Relaxed structures: ZrB2

In ZrB2, every B atom was replaced by C or P. Each began in the structure of ZrB2, and the atoms and the lattice relaxed within its symmetry.

ZrB2 (P6/mmm), relaxed in WC (SIESTA):
{"group": "P6/mmm", "cell": {"a": 3.168, "c": 3.498}, "sites": [["B", "2d", "1/3", "2/3", 0.5], ["Zr", "1a", 0, 0, 0]]}

ZrC2 (P6/mmm), unstable to distortion according to a learned potential, relaxed in LDA (Quantum ESPRESSO):
{"group": "P6/mmm", "cell": {"a": 3.087, "c": 3.313}, "sites": [["C", "2d", "1/3", "2/3", 0.5], ["Zr", "1a", 0, 0, 0]]}

ZrC2 (P6/mmm), unstable to distortion according to a learned potential, relaxed in r2SCAN+SOC (our DFT code):
{"group": "P6/mmm", "cell": {"a": 3.222, "c": 3.281}, "sites": [["C", "2d", "1/3", "2/3", 0.5], ["Zr", "1a", 0, 0, 0]]}

ZrC2 (P6/mmm), unstable to distortion according to a learned potential, relaxed in WC (SIESTA):
{"group": "P6/mmm", "cell": {"a": 3.169, "c": 3.297}, "sites": [["C", "2d", "1/3", "2/3", 0.5], ["Zr", "1a", 0, 0, 0]]}

ZrP2 (P6/mmm), unstable to distortion according to a learned potential, relaxed in r2SCAN (our DFT code):
{"group": "P6/mmm", "cell": {"a": 4.083, "c": 3.404}, "sites": [["P", "2d", "1/3", "2/3", 0.5], ["Zr", "1a", 0, 0, 0]]}

ZrP2 (P6/mmm), unstable to distortion according to a learned potential, relaxed in r2SCAN+SOC (our DFT code):
{"group": "P6/mmm", "cell": {"a": 4.083, "c": 3.404}, "sites": [["P", "2d", "1/3", "2/3", 0.5], ["Zr", "1a", 0, 0, 0]]}

ZrP2 (P6/mmm), unstable to distortion according to a learned potential, relaxed in WC (SIESTA):
{"group": "P6/mmm", "cell": {"a": 4.095, "c": 3.352}, "sites": [["P", "2d", "1/3", "2/3", 0.5], ["Zr", "1a", 0, 0, 0]]}

ZrC2 (P6/mmm), held on the lattice of ZrB2, relaxed in LDA (Quantum ESPRESSO):
{"group": "P6/mmm", "cell": {"a": 3.135, "c": 3.489}, "sites": [["C", "2d", "1/3", "2/3", 0.5], ["Zr", "1a", 0, 0, 0]]}

ZrC2 (P6/mmm), held on the lattice of ZrB2, relaxed in r2SCAN+SOC (our DFT code):
{"group": "P6/mmm", "cell": {"a": 3.168, "c": 3.551}, "sites": [["C", "2d", "1/3", "2/3", 0.5], ["Zr", "1a", 0, 0, 0]]}

ZrC2 (P6/mmm), held on the lattice of ZrB2, relaxed in WC (SIESTA):
{"group": "P6/mmm", "cell": {"a": 3.168, "c": 3.498}, "sites": [["C", "2d", "1/3", "2/3", 0.5], ["Zr", "1a", 0, 0, 0]]}
